Relaxed structures: MoReS2Se2

In MoReS2Se2, every Mo atom was replaced by Ti, Hf or W. Each began in the structure of MoReS2Se2, and the atoms and the lattice relaxed within its symmetry.

MoReS2Se2 (P3m1), unstable to distortion according to a learned potential, relaxed in PBE+D3(BJ) (GPAW):
{"group": "P3m1", "cell": {"a": 3.184, "c": 24.747}, "sites": [["Mo", "1a", 0, 0, 0.1276], ["Mo", "1c", "2/3", "1/3", 0.3784], ["Re", "1a", 0, 0, 0.6285], ["Re", "1c", "2/3", "1/3", 0.8786], ["S", "1a", 0, 0, 0.4407], ["S", "1a", 0, 0, 0.9385], ["S", "1c", "2/3", "1/3", 0.1898], ["S", "1c", "2/3", "1/3", 0.6892], ["Se", "1a", 0, 0, 0.3088], ["Se", "1a", 0, 0, 0.8055], ["Se", "1c", "2/3", "1/3", 0.058], ["Se", "1c", "2/3", "1/3", 0.5564]]}

HfReS2Se2 (P3m1), unstable to distortion according to a learned potential, relaxed in PBE+D3(BJ) (GPAW):
{"group": "P3m1", "cell": {"a": 3.438, "c": 24.167}, "sites": [["Hf", "1a", 0, 0, 0.1247], ["Hf", "1c", "2/3", "1/3", 0.3831], ["Re", "1a", 0, 0, 0.6303], ["Re", "1c", "2/3", "1/3", 0.8731], ["S", "1a", 0, 0, 0.4483], ["S", "1a", 0, 0, 0.9302], ["S", "1c", "2/3", "1/3", 0.1885], ["S", "1c", "2/3", "1/3", 0.6868], ["Se", "1a", 0, 0, 0.3107], ["Se", "1a", 0, 0, 0.8081], ["Se", "1c", "2/3", "1/3", 0.0512], ["Se", "1c", "2/3", "1/3", 0.5649]]}

WReS2Se2 (P3m1), unstable to distortion according to a learned potential, relaxed in PBE+D3(BJ) (GPAW):
{"group": "P3m1", "cell": {"a": 3.188, "c": 24.839}, "sites": [["Re", "1a", 0, 0, 0.6295], ["Re", "1c", "2/3", "1/3", 0.8784], ["S", "1a", 0, 0, 0.4406], ["S", "1a", 0, 0, 0.938], ["S", "1c", "2/3", "1/3", 0.1895], ["S", "1c", "2/3", "1/3", 0.6899], ["Se", "1a", 0, 0, 0.3083], ["Se", "1a", 0, 0, 0.8056], ["Se", "1c", "2/3", "1/3", 0.0573], ["Se", "1c", "2/3", "1/3", 0.5578], ["W", "1a", 0, 0, 0.127], ["W", "1c", "2/3", "1/3", 0.3781]]}

HfReS2Se2 (P3m1), held on the lattice of MoReS2Se2, relaxed in PBE+D3(BJ) (GPAW):
{"group": "P3m1", "cell": {"a": 3.184, "c": 24.748}, "sites": [["Hf", "1a", 0, 0, 0.1262], ["Hf", "1c", "2/3", "1/3", 0.3845], ["Re", "1a", 0, 0, 0.6298], ["Re", "1c", "2/3", "1/3", 0.8746], ["S", "1a", 0, 0, 0.4511], ["S", "1a", 0, 0, 0.9348], ["S", "1c", "2/3", "1/3", 0.192], ["S", "1c", "2/3", "1/3", 0.6907], ["Se", "1a", 0, 0, 0.3063], ["Se", "1a", 0, 0, 0.8025], ["Se", "1c", "2/3", "1/3", 0.0489], ["Se", "1c", "2/3", "1/3", 0.5586]]}
